Computed properties of NiPdSi2 (P21)

NiPdSi2 was modelled from CoPdSi2 (P21; itself made from CoSi by substitution) by replacing Co by Ni.

Structure relaxed by PBEsol in a DFT program. Relaxed separately: the machine-learned potential PET-OMat-S.

Computing times, on virtual CPUs of a shared Intel Xeon (Granite Rapids) server
Method | k-points | One run
PBEsol | 9×9×9 | 3.6 min on 2 CPUs
r2SCAN | 9×9×9 | 5.3 min on 1 CPU
PET-OMat-S | n/a | under 1 s on 1 CPU
One run is the wall time to compute the 8-atom cell from scratch, at fixed geometry with those k-points, plus any analysis of its bands, orbitals and charges, which differs between methods.

The density of states is a broadened average over interpolated bands, and can be 20% or more from the value at the Fermi level itself. The properties listed below are for a state with no moment on Ni.

Property | PBEsol | PET-OMat-S
Formation energy (eV/atom) | −0.432 | −0.335
Volume per atom (Å³) | 12.62 | 13.02
Bulk modulus (GPa) | n/a | 157
Density of states at E_F (states/eV per atom) | 0.25 | n/a

It has no band gap in PBEsol.

At 0 K, PET-OMat-S finds no imaginary vibration in a supercell of 64 atoms.

The crystal is monoclinic (P21). Its primitive cell in extended XYZ format, in Å:
8
Lattice="4.6485 0 0.095 0 4.8483 0 0.0977 0 4.4805" pbc="T T T"
Si 0.899 1.759 1.83
Si 1.697 3.171 3.933
Si 3.049 0.747 0.642
Si 3.847 4.184 2.746
Ni 3.235 1.643 2.867
Ni 1.511 4.067 1.708
Pd 3.867 3.124 0.583
Pd 0.879 0.699 3.992